Relaxed structures: Mg2Pb3S3Se2

One point defect at a time was put into Mg2Pb3S3Se2: S vacancy (site 1 of 3); Pb vacancy (site 1 of 3); Pb vacancy (site 2 of 3). The perfect cell has 30 atoms. Its lattice was held, and the atoms relaxed.

Mg2Pb3S3Se2 (Cm), relaxed in r2SCAN:
{"group": "Cm", "cell": {"a": 7.022, "b": 4.054, "c": 17.106, "beta": 97.86}, "sites": [["Mg", "2a", 0.0006, 0, 0.0016], ["Mg", "2a", 0.2985, 0.5, 0.3956], ["Pb", "2a", 0.1033, 0.5, 0.8115], ["Pb", "2a", 0.2001, 0, 0.5999], ["Pb", "2a", 0.3972, 0, 0.1914], ["S", "2a", 0.1941, 0.5, 0.0826], ["S", "2a", 0.3073, 0, 0.9207], ["S", "2a", 0.402, 0.5, 0.7056], ["Se", "2a", 0.1025, 0, 0.3077], ["Se", "2a", 0.4944, 0, 0.4833]]}

Mg2Pb3S3Se2 (Cm), relaxed in PBEsol:
{"group": "Cm", "cell": {"a": 6.973, "b": 4.026, "c": 16.892, "beta": 97.91}, "sites": [["Mg", "2a", 0.0006, 0, 0.0014], ["Mg", "2a", 0.2984, 0.5, 0.3957], ["Pb", "2a", 0.1033, 0.5, 0.8115], ["Pb", "2a", 0.2004, 0, 0.6006], ["Pb", "2a", 0.3971, 0, 0.191], ["S", "2a", 0.1941, 0.5, 0.0824], ["S", "2a", 0.3073, 0, 0.9205], ["S", "2a", 0.4021, 0.5, 0.7058], ["Se", "2a", 0.1023, 0, 0.3073], ["Se", "2a", 0.4945, 0, 0.4838]]}

A neutral S vacancy (site 1 of 3) in Mg2Pb3S3Se2 (Cm), 30-atom cell, relaxed in r2SCAN:
29
Lattice="0 -7.0219 0 -6.0812 3.511 0 2.0271 -1.1703 -16.9453" pbc="T T T"
Mg 0.24 -4.541 -16.912
Mg -2.028 -1.449 -16.912
Mg 1.786 -1.031 -16.914
S -2.034 -3.673 -15.713
S -3.917 0.087 -15.713
S -0.135 0.078 -15.707
Pb -2.03 1.172 -13.77
Pb -4.057 -2.341 -13.702
Pb -0.001 -2.338 -13.702
S 0.046 -4.654 -11.994
S -2.027 -1.224 -11.994
S -4.099 2.367 -12.037
Pb -2.026 -3.516 -10.124
Pb -4.05 0.001 -10.124
Pb -0.01 0.006 -10.12
Se -0.018 -2.355 -8.241
Se -4.05 -2.317 -8.241
Se -2.002 1.156 -8.2
Mg -4.048 2.337 -6.658
Mg -0.006 -4.685 -6.621
Mg -2.027 -1.164 -6.621
Se -2.061 -3.521 -5.25
Se -4.062 0.035 -5.25
Se 0.037 -0.022 -5.249
Pb -4.05 -2.59 -3.212
Pb 0.218 -2.22 -3.212
Pb -2.232 1.289 -3.22
S -0.004 -4.681 -1.394
S -2.03 -1.167 -1.394

A neutral S vacancy (site 1 of 3) in Mg2Pb3S3Se2 (Cm), 30-atom cell, relaxed in PBEsol:
29
Lattice="0 -6.9731 0 -6.0389 3.4866 0 2.013 -1.1622 -16.7309" pbc="T T T"
Mg 0.195 -4.535 -16.718
Mg -2.014 -1.388 -16.718
Mg 1.817 -1.049 -16.722
S -2.021 -3.628 -15.513
S -3.908 0.078 -15.513
S -0.122 0.07 -15.515
Pb -4.028 -2.325 -13.569
Pb -0.001 -2.322 -13.569
Pb -2.013 1.162 -13.564
S -4.063 2.346 -11.875
S 0.04 -4.624 -11.846
S -2.015 -1.209 -11.846
Pb -2.014 -3.491 -10.012
Pb -4.023 0.004 -10.012
Pb -0.01 0.006 -10.011
Se -4.023 -2.309 -8.12
Se -0.012 -2.335 -8.12
Se -1.993 1.15 -8.092
Mg -0.003 -4.649 -6.551
Mg -2.014 -1.159 -6.551
Mg -4.022 2.322 -6.558
Se -2.028 -3.486 -5.142
Se -4.034 0.012 -5.142
Se 0.012 -0.007 -5.138
Pb -2.19 1.264 -3.161
Pb -4.022 -2.552 -3.144
Pb 0.199 -2.214 -3.144
S -0.002 -4.648 -1.409
S -2.015 -1.161 -1.409

A neutral Pb vacancy (site 1 of 3) in Mg2Pb3S3Se2 (Cm), 30-atom cell, relaxed in r2SCAN:
29
Lattice="0 -7.0219 0 -6.0812 3.511 0 2.0271 -1.1703 -16.9453" pbc="T T T"
S -0.006 0.003 -15.703
S -2.023 -3.521 -15.512
S -4.044 0.002 -15.512
Pb 0.005 -2.358 -13.8
Pb -4.036 -2.336 -13.8
Pb -2.035 1.175 -13.813
S 0.014 -4.641 -11.934
S -2.055 -1.202 -11.934
S -4.036 2.33 -11.933
Pb -2.029 -3.508 -10.134
Pb -4.058 0.001 -10.134
Pb -0.001 0 -10.108
Se -4.061 -2.344 -8.23
Se 0 -2.333 -8.23
Se -2.021 1.167 -8.131
Mg 0.006 -4.677 -6.564
Mg -2.027 -1.178 -6.564
Mg -4.07 2.35 -6.561
Se -2.033 -3.461 -5.226
Se -4.1 -0.02 -5.226
Se 0.036 -0.021 -5.212
Pb -4.054 -2.336 -3.259
Pb -0.004 -2.343 -3.259
S 0.127 -4.613 -1.377
S -2.023 -1.315 -1.377
S -4.178 2.412 -1.395
Mg -2.032 -3.573 -0.199
Mg -4.003 0.036 -0.199
Mg -0.045 0.026 -0.198

A neutral Pb vacancy (site 1 of 3) in Mg2Pb3S3Se2 (Cm), 30-atom cell, relaxed in PBEsol:
29
Lattice="0 -6.9731 0 -6.0389 3.4866 0 2.013 -1.1622 -16.7309" pbc="T T T"
S -0.005 0.003 -15.484
S -2.011 -3.491 -15.336
S -4.021 0.001 -15.336
Pb -4.012 -2.321 -13.627
Pb 0.004 -2.338 -13.627
Pb -2.019 1.165 -13.631
S 0.006 -4.622 -11.797
S -2.033 -1.181 -11.797
S -4.013 2.317 -11.797
Pb -2.015 -3.485 -10.009
Pb -4.029 0.001 -10.009
Pb -0.001 0.001 -10
Se -4.027 -2.326 -8.123
Se 0.001 -2.322 -8.123
Se -2.008 1.159 -8.042
Mg 0.019 -4.638 -6.487
Mg -2.013 -1.184 -6.487
Mg -4.051 2.339 -6.483
Se -2.017 -3.451 -5.141
Se -4.059 -0.015 -5.141
Se 0.024 -0.014 -5.131
Pb -4.025 -2.32 -3.208
Pb -0.003 -2.327 -3.208
S 0.117 -4.585 -1.367
S -2.009 -1.295 -1.367
S -4.139 2.39 -1.383
Mg -2.017 -3.532 -0.177
Mg -3.989 0.026 -0.177
Mg -0.032 0.018 -0.177

A neutral Pb vacancy (site 2 of 3) in Mg2Pb3S3Se2 (Cm), 30-atom cell, relaxed in r2SCAN:
29
Lattice="0 -7.0219 0 -6.0812 3.511 0 2.0271 -1.1703 -16.9453" pbc="T T T"
Mg -4.056 -4.674 -16.909
Mg -0.007 -4.684 -16.909
Mg -2.021 -1.174 -16.892
S -4.048 -0.003 -15.727
S -0.01 -7.011 -15.606
S -2.041 -3.508 -15.606
Pb -4.052 -2.326 -13.625
Pb 0.013 -2.348 -13.627
Pb -2.039 1.161 -13.625
S -0.082 -4.721 -11.993
S -4.061 -4.59 -11.993
S -1.948 -1.216 -11.994
Pb 0.002 -7.018 -10.092
Pb -2.029 -3.515 -10.092
Se -1.972 -5.826 -8.181
Se -4.049 -2.402 -8.181
Se -0.047 -2.313 -8.198
Mg -4.056 -4.674 -6.801
Mg -0.007 -4.684 -6.801
Mg -2.009 -1.181 -6.802
Se -4.061 0.004 -5.283
Se -2.018 -3.507 -5.181
Se 0.001 -0.01 -5.181
Pb -2.021 -5.848 -3.255
Pb -4.054 -2.348 -3.255
Pb -0.002 -2.339 -3.277
S -0.016 -4.72 -1.448
S -4.029 -4.648 -1.448
S -2.039 -1.163 -1.439

A neutral Pb vacancy (site 2 of 3) in Mg2Pb3S3Se2 (Cm), 30-atom cell, relaxed in PBEsol:
29
Lattice="0 -6.9731 0 -6.0389 3.4866 0 2.013 -1.1622 -16.7309" pbc="T T T"
Mg -0.006 -4.65 -16.699
Mg -4.028 -4.642 -16.699
Mg -2.009 -1.164 -16.689
S -4.021 -0.003 -15.5
S -0.008 -6.962 -15.394
S -2.027 -3.485 -15.394
Pb -4.024 -2.308 -13.464
Pb 0.014 -2.333 -13.468
Pb -2.026 1.153 -13.464
S -0.077 -4.686 -11.833
S -4.033 -4.564 -11.833
S -1.938 -1.205 -11.834
Pb 0.001 -6.968 -9.99
Pb -2.017 -3.49 -9.99
Se -1.971 -5.794 -8.091
Se -4.02 -2.369 -8.091
Se -0.033 -2.305 -8.108
Mg -0.017 -4.657 -6.72
Mg -4.027 -4.63 -6.72
Mg -1.985 -1.178 -6.722
Se -4.031 0.003 -5.2
Se -2.005 -3.484 -5.109
Se 0.002 -0.008 -5.109
Pb -2.011 -5.809 -3.216
Pb -4.026 -2.327 -3.216
Pb 0 -2.325 -3.222
S -0.012 -4.678 -1.415
S -4.007 -4.623 -1.415
S -2.02 -1.158 -1.407
